Trigonal AgScPt3O8 from first principles

This crystal was modelled from AgInPt3O8 (R3m; itself made from Ca2Pt3O8 by substitution) by replacing In by Sc.

PBEsol: plane-wave DFT (Quantum ESPRESSO), gave the structure
mBJ: DFT with a model potential (VASP), at the PBEsol geometry
MACE-MPA-0+D3(BJ): machine-learned potential, relaxed for itself

Computing times, on virtual CPUs of a shared server
Method | k-points | One run
PBEsol (Quantum ESPRESSO) | 5×5×5 | 2.6 min on 6 CPUs
mBJ (VASP) | 5×5×5 | not given
MACE-MPA-0+D3(BJ) | n/a | under 1 s on 1 CPU
One run is the wall time to compute the 13-atom cell from scratch, at fixed geometry with those k-points, plus any analysis of its bands, orbitals and charges, which differs between methods.

Spin-orbit coupling is left out of the properties listed below, though the crystal holds Pt. In PBEsol, the conduction edge lies off the points of symmetry and was only roughly located, which at times puts the electron mass 10% or more off.

The crystal is trigonal (R3m). Its primitive cell in extended XYZ format, in Å:
13
Lattice="3.0829 -1.7799 -4.8824 -3.0829 -1.7799 -4.8824 0 3.5598 -4.8824" pbc="T T T"
O 0 0 -5.855
O 0 0 -8.831
O 0 -1.715 -10.83
O -1.486 0.858 -10.83
O 1.486 0.858 -10.83
O 1.305 -0.754 -3.754
O 0 1.507 -3.754
O -1.305 -0.754 -3.754
Ag 0 0 -12.666
Sc 0 0 -2.095
Pt -1.531 0.884 -4.895
Pt 1.531 0.884 -4.895
Pt 0 -1.767 -4.895

Band gap (eV): PBEsol gives 1.17, mBJ gives 1.62
Formation energy (eV/atom): PBEsol gives −1.055, MACE-MPA-0+D3(BJ) gives −1.122
Volume per atom (Å³): PBEsol gives 12.37, MACE-MPA-0+D3(BJ) gives 12.50
Bulk modulus (GPa): MACE-MPA-0+D3(BJ) gives 145
Harmonic-mean electron mass (m_e): PBEsol gives 1.343

In PBEsol the gap is nearly direct; the valence edge is mainly O p and Ag d; the conduction edge is mainly Pt d and O p.

At 0 K, MACE-MPA-0+D3(BJ) finds no imaginary vibration at the zone centre.